Computed properties of Cu2WS2Se2 (P2)

The starting structure is that of Cu2WS4 (P-42m), with half of the S replaced by Se in one ordered arrangement.

How was it computed?
The geometry is from PBE+D3(BJ) (GPAW, 550 eV cutoff) under symmetry constraints. Single-point runs followed with rSCAN (GPAW). Values from the machine-learned potential PET-OMat-S+D3(BJ) follow a separate relaxation.

Computing times, on virtual CPUs of a shared server
Method | k-points | One run
PBE+D3(BJ) (GPAW) | 5×5×5 | 2.1 min on 2 CPUs
rSCAN (GPAW) | 5×5×5 | 4.2 min on 2 CPUs
PET-OMat-S+D3(BJ) | n/a | under 1 s on 1 CPU
One run is the wall time to compute the 7-atom cell from scratch, at fixed geometry with those k-points, plus any analysis of its bands, orbitals and charges, which differs between methods.

Spin-orbit coupling is left out of the properties listed below, though the crystal holds W. The formation energy's elemental references include the S8 molecule.

Where are the atoms?
The crystal is monoclinic (P2). Its primitive cell in fractional coordinates:
a, b, c = 5.451, 5.445, 5.245 Å; α, β, γ = 90°, 89.21°, 90°
S 0.7659 0.239 0.7524
S 0.2341 0.239 0.2476
Cu 0.5 0.0117 0
Cu 0 0.4972 0
Se 0.7509 0.7558 0.2742
Se 0.2491 0.7558 0.7258
W 0 0.0015 0

What does the calculation predict?
Property | PBE+D3(BJ) | PET-OMat-S+D3(BJ) | rSCAN
Band gap (eV) | 0.99 | n/a | 1.13
Formation energy (eV/atom) | −0.335 | −0.341 | n/a
Volume per atom (Å³) | 22.24 | 21.76 | n/a
Bulk modulus (GPa) | 29 | 34 | n/a
Harmonic-mean hole mass (m_e) | 0.80 | n/a | n/a
Shear modulus (GPa) | 19 | 21 | n/a
Highest TO phonon at Γ (cm⁻¹) | 438 | 440 | n/a

In PBE+D3(BJ) the gap is indirect; the valence edge is mainly Cu d and Se p; the conduction edge is mainly W d and Cu d.

What is known of its stability?
At 0 K, PBE+D3(BJ) finds no imaginary vibration at the zone centre.